Crystal record: SrPbZnReO6 (I-4)

This crystal was built from Sr2ZnReO6 (I4/m) by replacing 50% of the Sr by Pb in an ordered pattern.

How was it computed?
VASP relaxed the cell in r2SCAN, with PBE PAW potentials (O, Zn, Sr_sv, Re, Pb_d), a 520 eV cutoff, Gaussian smearing of 0.1 eV. A copy was also relaxed with PBEsol (VASP) and the machine-learned potential SevenNet-l3i5.

Computing times, on virtual CPUs of a shared Intel Xeon server
Method | k-points | One run
r2SCAN (VASP) | 8×8×8 | not given
r2SCAN (GPAW) | 8×8×8 | 14 min on 8 CPUs
PBEsol (VASP) | 8×8×8 | not given
MS-PBEl (VASP) | 8×8×8 | not given
HSE06 (VASP) | 5×5×5 | not given
SevenNet-l3i5 | n/a | under 1 s on 1 CPU
One run is the wall time to compute the 10-atom cell from scratch, at fixed geometry with those k-points, plus any analysis of its bands, orbitals and charges, which differs between methods.

r2SCAN tends to overstate a metal's moments. The density of states is a broadened average over interpolated bands, and can be 20% or more from the value at the Fermi level itself. The spins were started parallel, and another order may lie lower.

What does the calculation predict?
Formation energy (eV/atom): r2SCAN gives −1.941, PBEsol gives −1.810, SevenNet-l3i5 gives −1.726
Spin moment per atom (μB): r2SCAN gives 0.10, PBEsol gives 0.10
Volume per atom (Å³): r2SCAN gives 12.59, PBEsol gives 12.46, SevenNet-l3i5 gives 13.02
Density of states within 0.4 eV of E_F (states/eV per atom): r2SCAN gives 0.29, PBEsol gives 0.43

It has no band gap in r2SCAN, and the states at the Fermi level are mainly Re d and O p.

What is known of its stability?
At 0 K, SevenNet-l3i5 finds it unstable, with imaginary vibration at the zone centre (down to 41i cm⁻¹).

Where are the atoms?
The crystal is tetragonal (I-4). Its primitive cell in POSCAR format:
SrPbZnReO6
1.0
-2.7744 2.7744 4.0893
2.7744 -2.7744 4.0893
2.7744 2.7744 -4.0893
O Zn Pb Sr Re
6 1 1 1 1
Direct
0.2603 0.2603 0
0.7397 0.7397 0
0.3067 0.2148 0.5206
0.6942 0.786 0.4794
0.214 0.6933 0.9082
0.7852 0.3058 0.0918
0 0 0
0.75 0.25 0.5
0.25 0.75 0.5
0.5 0.5 0